Relaxed structures: CrGe

A uniaxial stress strained CrGe along [111]. Positive strain is tensile. The atoms and the rest of the lattice relaxed, so that the only stress is the imposed one.

CrGe (P213), spin-polarized, relaxed in PBEsol (our DFT code):
{"group": "P2_13", "cell": {"a": 4.7}, "sites": [["Cr", "4a", 0.1124, 0.1124, 0.1124], ["Ge", "4a", 0.0954, 0.5954, 0.9046]]}

CrGe (P213), spin-polarized, relaxed in HSE06 (our DFT code) (doubtful):
{"group": "P2_13", "cell": {"a": 5.052}, "sites": [["Cr", "4a", 0.112, 0.112, 0.112], ["Ge", "4a", 0.0925, 0.5925, 0.9075]]}

CrGe (P213), -1.5% uniaxial strain along [111], spin-polarized, relaxed in PBEsol (our DFT code):
{"group": "R3", "cell": {"a": 6.674, "c": 8.019}, "sites": [["Cr", "3a", 0, 0, 0.1122], ["Cr", "9b", 0.0898, 0.6839, 0.2956], ["Ge", "3a", 0, 0, 0.4058], ["Ge", "9b", 0.0388, 0.27, 0.8651]]}

CrGe (P213), -1.5% uniaxial strain along [111], spin-polarized, relaxed in r2SCAN (VASP) (doubtful):
{"group": "R3", "cell": {"a": 6.828, "c": 8.203}, "sites": [["Cr", "3a", 0, 0, 0.111], ["Cr", "9b", 0.0905, 0.6835, 0.296], ["Ge", "3a", 0, 0, 0.4093], ["Ge", "9b", 0.0447, 0.2751, 0.8639]]}

CrGe (P213), -1.5% uniaxial strain along [111], spin-polarized, relaxed in HSE06 (our DFT code) (doubtful):
{"group": "R3", "cell": {"a": 6.831, "c": 8.205}, "sites": [["Cr", "3a", 0, 0, 0.1107], ["Cr", "9b", 0.0907, 0.6839, 0.2962], ["Ge", "3a", 0, 0, 0.4092], ["Ge", "9b", 0.0445, 0.2753, 0.8639]]}

CrGe (P213), -0.75% uniaxial strain along [111], spin-polarized, relaxed in PBEsol (our DFT code):
{"group": "R3", "cell": {"a": 6.66, "c": 8.08}, "sites": [["Cr", "3a", 0, 0, 0.1123], ["Cr", "9b", 0.0907, 0.6836, 0.2957], ["Ge", "3a", 0, 0, 0.4052], ["Ge", "9b", 0.0392, 0.2699, 0.8651]]}

CrGe (P213), -0.75% uniaxial strain along [111], spin-polarized, relaxed in r2SCAN (VASP) (doubtful):
{"group": "R3", "cell": {"a": 6.813, "c": 8.266}, "sites": [["Cr", "3a", 0, 0, 0.1117], ["Cr", "9b", 0.0912, 0.6835, 0.2959], ["Ge", "3a", 0, 0, 0.409], ["Ge", "9b", 0.0449, 0.2737, 0.8638]]}

CrGe (P213), +0.75% uniaxial strain along [111], spin-polarized, relaxed in PBEsol (our DFT code):
{"group": "R3", "cell": {"a": 6.635, "c": 8.202}, "sites": [["Cr", "3a", 0, 0, 0.8875], ["Cr", "9b", 0.0165, 0.7593, 0.3707], ["Ge", "3a", 0, 0, 0.5959], ["Ge", "9b", 0.1035, 0.397, 0.8016]]}

CrGe (P213), +0.75% uniaxial strain along [111], spin-polarized, relaxed in r2SCAN (VASP) (doubtful):
{"group": "R3", "cell": {"a": 6.786, "c": 8.391}, "sites": [["Cr", "3a", 0, 0, 0.8872], ["Cr", "9b", 0.017, 0.759, 0.3708], ["Ge", "3a", 0, 0, 0.5913], ["Ge", "9b", 0.1071, 0.3951, 0.8031]]}

CrGe (P213), +0.75% uniaxial strain along [111], spin-polarized, relaxed in HSE06 (our DFT code) (doubtful):
{"group": "R3", "cell": {"a": 7.302, "c": 8.392}, "sites": [["Cr", "3a", 0, 0, 0.0912], ["Cr", "9b", 0.0912, 0.6813, 0.2981], ["Ge", "3a", 0, 0, 0.4023], ["Ge", "9b", 0.0341, 0.4157, 0.5374]]}

CrGe (P213), +1.5% uniaxial strain along [111], spin-polarized, relaxed in PBEsol (our DFT code):
{"group": "R3", "cell": {"a": 6.623, "c": 8.263}, "sites": [["Cr", "3a", 0, 0, 0.8875], ["Cr", "9b", 0.0163, 0.7602, 0.3705], ["Ge", "3a", 0, 0, 0.5964], ["Ge", "9b", 0.104, 0.397, 0.8016]]}

CrGe (P213), +1.5% uniaxial strain along [111], spin-polarized, relaxed in r2SCAN (VASP) (doubtful):
{"group": "R3", "cell": {"a": 6.774, "c": 8.453}, "sites": [["Cr", "3a", 0, 0, 0.8868], ["Cr", "9b", 0.017, 0.7597, 0.3707], ["Ge", "3a", 0, 0, 0.5914], ["Ge", "9b", 0.1082, 0.396, 0.8032]]}

CrGe (P213), +1.5% uniaxial strain along [111], spin-polarized, relaxed in HSE06 (our DFT code) (doubtful):
{"group": "R3", "cell": {"a": 7.29, "c": 8.455}, "sites": [["Cr", "3a", 0, 0, 0.0931], ["Cr", "9b", 0.0911, 0.6811, 0.2979], ["Ge", "3a", 0, 0, 0.4024], ["Ge", "9b", 0.0355, 0.4166, 0.537]]}

CrGe (P213), +1.5% uniaxial strain along [111], other dimensions held, spin-polarized, relaxed in PBEsol (our DFT code):
{"group": "R3", "cell": {"a": 6.647, "c": 8.263}, "sites": [["Cr", "3a", 0, 0, 0.8872], ["Cr", "9b", 0.0161, 0.7597, 0.3706], ["Ge", "3a", 0, 0, 0.5961], ["Ge", "9b", 0.1039, 0.3969, 0.8016]]}

CrGe (P213), +1.5% uniaxial strain along [111], other dimensions held, spin-polarized, relaxed in r2SCAN (VASP) (doubtful):
{"group": "R3", "cell": {"a": 6.8, "c": 8.453}, "sites": [["Cr", "3a", 0, 0, 0.8867], ["Cr", "9b", 0.0166, 0.7592, 0.3708], ["Ge", "3a", 0, 0, 0.5912], ["Ge", "9b", 0.1078, 0.3955, 0.8032]]}

CrGe (P213), +1.5% uniaxial strain along [111], other dimensions held, spin-polarized, relaxed in HSE06 (our DFT code) (doubtful):
{"group": "R3", "cell": {"a": 6.801, "c": 8.455}, "sites": [["Cr", "3a", 0, 0, 0.8904], ["Cr", "9b", 0.022, 0.7615, 0.3697], ["Ge", "3a", 0, 0, 0.592], ["Ge", "9b", 0.1089, 0.3977, 0.8029]]}
